Relaxed structures: WCr2P3

In WCr2P3, one Cr atom in 8 was replaced by Fe, Nb or Pb. All runs used one cell of 24 atoms, in which the atoms and the lattice relaxed.

Fe substituting for Cr in WCr2P3 (P-6m2), 1 in 8, spin-polarized, relaxed in PBEsol:
{"group": "P3m1", "cell": {"a": 6.245, "c": 9.031}, "sites": [["Cr", "1b", "1/3", "2/3", 0.3408], ["Cr", "3d", 0.3327, 0.1663, 0.3406], ["Cr", "3d", 0.3342, 0.1671, 0.6604], ["Fe", "1b", "1/3", "2/3", 0.66], ["P", "1a", 0, 0, 0.1812], ["P", "1a", 0, 0, 0.5029], ["P", "1a", 0, 0, 0.8163], ["P", "3d", 0.0021, 0.501, 0.501], ["P", "3d", 0.0022, 0.5011, 0.8173], ["P", "3d", 0.5006, 0.0012, 0.1816], ["W", "1b", "1/3", "2/3", 0.9991], ["W", "3d", 0.3339, 0.1669, 0.999]]}

Nb substituting for Cr in WCr2P3 (P-6m2), 1 in 8, relaxed in PBEsol:
{"group": "P3m1", "cell": {"a": 6.261, "c": 9.214}, "sites": [["Cr", "1b", "1/3", "2/3", 0.3364], ["Cr", "3d", 0.3307, 0.1653, 0.3365], ["Cr", "3d", 0.3347, 0.1673, 0.6603], ["Nb", "1b", "1/3", "2/3", 0.6595], ["P", "1a", 0, 0, 0.1813], ["P", "1a", 0, 0, 0.4993], ["P", "1a", 0, 0, 0.821], ["P", "3d", 0.0011, 0.5005, 0.1813], ["P", "3d", 0.5052, 0.0104, 0.8263], ["P", "3d", 0.5058, 0.0116, 0.4921], ["W", "1b", "1/3", "2/3", 0.0022], ["W", "3d", 0.331, 0.1655, 0.0035]]}

Pb substituting for Cr in WCr2P3 (P-6m2), 1 in 8, relaxed in PBEsol:
{"group": "P3m1", "cell": {"a": 6.383, "c": 9.261}, "sites": [["Cr", "1b", "1/3", "2/3", 0.3321], ["Cr", "3d", 0.3254, 0.1627, 0.3336], ["Cr", "3d", 0.3391, 0.1696, 0.6616], ["P", "1a", 0, 0, 0.1813], ["P", "1a", 0, 0, 0.5079], ["P", "1a", 0, 0, 0.8182], ["P", "3d", 0.001, 0.5005, 0.181], ["P", "3d", 0.5107, 0.0213, 0.8386], ["P", "3d", 0.5152, 0.0304, 0.4788], ["Pb", "1b", "1/3", "2/3", 0.6528], ["W", "1b", "1/3", "2/3", 0.0037], ["W", "3d", 0.3292, 0.1646, 0.0078]]}
